Relaxed structures: TaMoO4

Sheets with different numbers of (001) layers were taken from layered TaMoO4, stacked as in the bulk. Indices refer to the conventional cell of the ordered crystal (Pm). On the hexagonal axes of the simpler crystal in which Mo and Ta aren't told apart, (001) is of the type {0001}. Each sheet stands free in vacuum, and its atoms and in-plane lattice relaxed.

A sheet of TaMoO4 (Pm), 1 layer, relaxed in rev-vdW-DF2 (VASP):
6
Lattice="2.8981 0 0 0 5.0291 0 0 0 15.3925" pbc="T T F"
O 1.449 0.83 6.503
O 0 3.357 6.498
Ta 1.449 2.527 7.695
Mo 0 5.025 7.695
O 1.449 0.83 8.887
O 0 3.357 8.893

A sheet of TaMoO4 (Pm), 2 layers, relaxed in rev-vdW-DF2 (VASP):
12
Lattice="2.899 0 0 0 5.0304 0 0 0 20.3071" pbc="T T F"
O 1.45 0.819 6.483
O 0 3.346 6.478
Ta 1.45 2.516 7.676
Mo 0 5.014 7.675
O 1.45 0.818 8.866
O 0 3.348 8.873
O 0 0.014 11.433
O 1.45 2.516 11.438
Mo 0 1.681 12.63
Ta 1.45 4.213 12.63
O 0 0.014 13.828
O 1.45 2.516 13.822
